Relaxed structures: Mn3Co4Ga

Films of Mn3Co4Ga with (100) faces were cut to different thicknesses. Each has the bulk's composition, and bare surfaces. Indices refer to the conventional cell of the ordered crystal (I4/mmm). On the cubic axes of the simpler crystal in which Mn and Ga aren't told apart, (100) is of the type {110}. The in-plane lattice was held at the bulk's, and all atoms relaxed.

Mn3Co4Ga (I4/mmm), spin-polarized, relaxed in PBEsol:
{"group": "I4/mmm", "cell": {"a": 3.967, "c": 11.309}, "sites": [["Co", "8g", 0, 0.5, 0.1295], ["Ga", "2b", 0, 0, 0.5], ["Mn", "2a", 0, 0, 0], ["Mn", "4e", 0, 0, 0.2512]]}

The (100) surface of Mn3Co4Ga (I4/mmm), 4.0 Å film, spin-polarized, relaxed in r2SCAN:
16
Lattice="11.4156 0 0 0 4.0029 0 0 0 14.9837" pbc="T T F"
Mn 5.708 2.001 5.639
Ga 0 2.001 5.976
Mn 2.792 2.001 6.275
Mn 8.624 2.001 6.275
Co 4.558 0 6.752
Co 6.857 0 6.752
Co 1.187 0 6.946
Co 10.228 0 6.946
Co 4.52 2.001 8.038
Co 6.895 2.001 8.038
Co 1.149 2.001 8.232
Co 10.266 2.001 8.232
Mn 2.916 0 8.709
Mn 8.5 0 8.709
Ga 5.708 0 9.007
Mn 0 0 9.345

The (100) surface of Mn3Co4Ga (I4/mmm), 4.0 Å film, spin-polarized, relaxed in PBEsol:
16
Lattice="11.3093 0 0 0 3.9672 0 0 0 14.9837" pbc="T T F"
Mn 5.655 1.984 6.03
Ga 0 1.984 6.198
Mn 2.755 1.984 6.437
Mn 8.554 1.984 6.437
Co 4.299 0 6.655
Co 7.011 0 6.655
Co 1.276 0 6.832
Co 10.033 0 6.832
Co 4.379 1.984 8.152
Co 6.931 1.984 8.152
Co 1.356 1.984 8.329
Co 9.953 1.984 8.329
Mn 2.899 0 8.547
Mn 8.41 0 8.547
Ga 5.655 0 8.786
Mn 0 0 8.954

The (100) surface of Mn3Co4Ga (I4/mmm), 6.0 Å film, spin-polarized, relaxed in r2SCAN:
24
Lattice="11.4156 0 0 0 4.0029 0 0 0 16.9674" pbc="T T F"
Co 1.381 0 6.437
Co 4.245 0 6.387
Co 7.171 0 6.387
Co 10.034 0 6.437
Ga 0 2.001 6.49
Mn 2.791 2.001 6.497
Mn 8.624 2.001 6.497
Mn 5.708 2.001 6.553
Mn 0 0 8.484
Mn 2.858 0 8.484
Ga 5.708 0 8.484
Mn 8.557 0 8.484
Co 1.429 2.001 8.484
Co 4.247 2.001 8.484
Co 7.169 2.001 8.484
Co 9.987 2.001 8.484
Mn 5.708 2.001 10.414
Co 1.381 0 10.53
Co 10.034 0 10.53
Ga 0 2.001 10.477
Mn 2.791 2.001 10.47
Mn 8.624 2.001 10.47
Co 4.245 0 10.58
Co 7.171 0 10.58

The (100) surface of Mn3Co4Ga (I4/mmm), 6.0 Å film, spin-polarized, relaxed in PBEsol:
24
Lattice="11.3093 0 0 0 3.9672 0 0 0 16.9674" pbc="T T F"
Ga 0 1.984 6.364
Mn 2.781 1.984 6.467
Mn 5.655 1.984 6.503
Mn 8.528 1.984 6.467
Co 1.393 0 6.637
Co 4.181 0 6.601
Co 7.129 0 6.601
Co 9.917 0 6.637
Mn 0 0 8.484
Mn 2.827 0 8.484
Ga 5.655 0 8.484
Mn 8.482 0 8.484
Co 1.412 1.984 8.484
Co 4.158 1.984 8.484
Co 7.151 1.984 8.484
Co 9.897 1.984 8.484
Co 1.393 0 10.33
Co 9.917 0 10.33
Co 4.181 0 10.367
Co 7.129 0 10.367
Mn 2.781 1.984 10.5
Mn 5.655 1.984 10.464
Mn 8.528 1.984 10.5
Ga 0 1.984 10.603

The (100) surface of Mn3Co4Ga (I4/mmm), 7.9 Å film, spin-polarized, relaxed in r2SCAN:
32
Lattice="11.4156 0 0 0 4.0029 0 0 0 18.9511" pbc="T T F"
Co 1.368 0 6.427
Co 4.243 0 6.354
Co 7.172 0 6.354
Co 10.047 0 6.427
Ga 0 2.001 6.524
Mn 2.786 2.001 6.495
Mn 5.708 2.001 6.519
Mn 8.629 2.001 6.495
Mn 2.859 0 8.431
Mn 8.556 0 8.431
Mn 0 0 8.494
Ga 5.708 0 8.453
Co 1.447 2.001 8.491
Co 4.248 2.001 8.454
Co 7.167 2.001 8.454
Co 9.968 2.001 8.491
Co 1.459 0 10.497
Co 4.26 0 10.46
Co 7.155 0 10.46
Co 9.956 0 10.497
Ga 0 2.001 10.498
Mn 2.849 2.001 10.52
Mn 5.708 2.001 10.457
Mn 8.567 2.001 10.52
Mn 0 0 12.432
Ga 5.708 0 12.427
Mn 2.922 0 12.456
Mn 8.494 0 12.456
Co 4.34 2.001 12.524
Co 7.076 2.001 12.524
Co 1.464 2.001 12.597
Co 9.951 2.001 12.597

The (100) surface of Mn3Co4Ga (I4/mmm), 7.9 Å film, spin-polarized, relaxed in PBEsol:
32
Lattice="11.3093 0 0 0 3.9672 0 0 0 18.9511" pbc="T T F"
Ga 0 1.984 6.364
Mn 2.789 1.984 6.443
Mn 8.52 1.984 6.443
Mn 5.655 1.984 6.482
Co 4.186 0 6.624
Co 7.124 0 6.624
Co 1.389 0 6.679
Co 9.921 0 6.679
Mn 0 0 8.531
Mn 2.842 0 8.484
Ga 5.655 0 8.52
Mn 8.468 0 8.484
Co 1.451 1.984 8.477
Co 4.179 1.984 8.474
Co 7.131 1.984 8.474
Co 9.858 1.984 8.477
Ga 0 1.984 10.431
Mn 5.655 1.984 10.42
Co 1.476 0 10.477
Co 4.203 0 10.474
Co 7.106 0 10.474
Co 9.833 0 10.477
Mn 2.813 1.984 10.467
Mn 8.496 1.984 10.467
Co 1.469 1.984 12.327
Co 4.266 1.984 12.272
Co 7.043 1.984 12.272
Co 9.84 1.984 12.327
Mn 0 0 12.469
Mn 2.865 0 12.508
Mn 8.444 0 12.508
Ga 5.655 0 12.587

The (100) surface of Mn3Co4Ga (I4/mmm), 9.9 Å film, spin-polarized, relaxed in r2SCAN:
40
Lattice="11.4156 0 0 0 4.0029 0 0 0 20.9348" pbc="T T F"
Co 1.37 0 6.422
Co 4.248 0 6.354
Co 7.168 0 6.354
Co 10.046 0 6.422
Ga 0 2.001 6.497
Mn 2.79 2.001 6.479
Mn 5.708 2.001 6.522
Mn 8.626 2.001 6.479
Mn 2.866 0 8.427
Mn 8.55 0 8.427
Co 4.253 2.001 8.449
Co 7.162 2.001 8.449
Mn 0 0 8.482
Ga 5.708 0 8.469
Co 1.445 2.001 8.465
Co 9.971 2.001 8.465
Co 1.467 0 10.467
Co 4.245 0 10.467
Co 7.171 0 10.467
Co 9.948 0 10.467
Ga 0 2.001 10.467
Mn 2.844 2.001 10.467
Mn 5.708 2.001 10.467
Mn 8.571 2.001 10.467
Mn 0 0 12.452
Mn 2.866 0 12.508
Ga 5.708 0 12.466
Mn 8.55 0 12.508
Co 1.445 2.001 12.47
Co 4.253 2.001 12.486
Co 7.162 2.001 12.486
Co 9.971 2.001 12.47
Ga 0 2.001 14.438
Mn 5.708 2.001 14.413
Co 1.37 0 14.513
Co 10.046 0 14.513
Mn 2.79 2.001 14.455
Mn 8.626 2.001 14.455
Co 4.248 0 14.58
Co 7.168 0 14.58

The (100) surface of Mn3Co4Ga (I4/mmm), 9.9 Å film, spin-polarized, relaxed in PBEsol:
40
Lattice="11.3093 0 0 0 3.9672 0 0 0 20.9348" pbc="T T F"
Ga 0 1.984 6.369
Mn 2.799 1.984 6.454
Mn 5.655 1.984 6.515
Mn 8.511 1.984 6.454
Co 4.203 0 6.611
Co 7.106 0 6.611
Co 1.394 0 6.655
Co 9.915 0 6.655
Mn 0 0 8.508
Mn 2.835 0 8.466
Ga 5.655 0 8.526
Mn 8.475 0 8.466
Co 1.448 1.984 8.49
Co 4.177 1.984 8.505
Co 7.132 1.984 8.505
Co 9.861 1.984 8.49
Co 1.466 0 10.467
Co 4.175 0 10.467
Co 7.134 0 10.467
Co 9.843 0 10.467
Ga 0 1.984 10.467
Mn 2.799 1.984 10.467
Mn 5.655 1.984 10.467
Mn 8.511 1.984 10.467
Mn 0 0 12.427
Ga 5.655 0 12.409
Co 1.448 1.984 12.445
Co 4.177 1.984 12.43
Co 7.132 1.984 12.43
Co 9.861 1.984 12.445
Mn 2.835 0 12.469
Mn 8.475 0 12.469
Co 1.394 0 14.28
Co 4.203 0 14.324
Co 7.106 0 14.324
Co 9.915 0 14.28
Mn 5.655 1.984 14.419
Mn 2.799 1.984 14.481
Mn 8.511 1.984 14.481
Ga 0 1.984 14.566
